Relaxed structures: Co2AgAl

In Co2AgAl, every Al atom was replaced by Ti or Cu. Each began in the structure of Co2AgAl, and the atoms and the lattice relaxed within its symmetry.

Co2AgAl (P-6m2), spin-polarized, relaxed in PBE (VASP):
{"group": "P-6m2", "cell": {"a": 2.713, "c": 8.383}, "sites": [["Ag", "1e", "2/3", "1/3", 0], ["Al", "1b", 0, 0, 0.5], ["Co", "2h", "1/3", "2/3", 0.2727]]}

Co2AgAl (P-6m2), spin-polarized, relaxed in WC (Quantum ESPRESSO):
{"group": "P-6m2", "cell": {"a": 2.676, "c": 8.257}, "sites": [["Ag", "1e", "2/3", "1/3", 0], ["Al", "1b", 0, 0, 0.5], ["Co", "2h", "1/3", "2/3", 0.271]]}

Co2AgCu (P-6m2), spin-polarized, relaxed in WC (Quantum ESPRESSO):
{"group": "P-6m2", "cell": {"a": 2.586, "c": 8.603}, "sites": [["Ag", "1e", "2/3", "1/3", 0], ["Co", "2h", "1/3", "2/3", 0.2667], ["Cu", "1b", 0, 0, 0.5]]}

Co2AgCu (P-6m2), held on the lattice of Co2AgAl, spin-polarized, relaxed in PBE (VASP):
{"group": "P-6m2", "cell": {"a": 2.713, "c": 8.383}, "sites": [["Ag", "1e", "2/3", "1/3", 0], ["Co", "2h", "1/3", "2/3", 0.2666], ["Cu", "1b", 0, 0, 0.5]]}
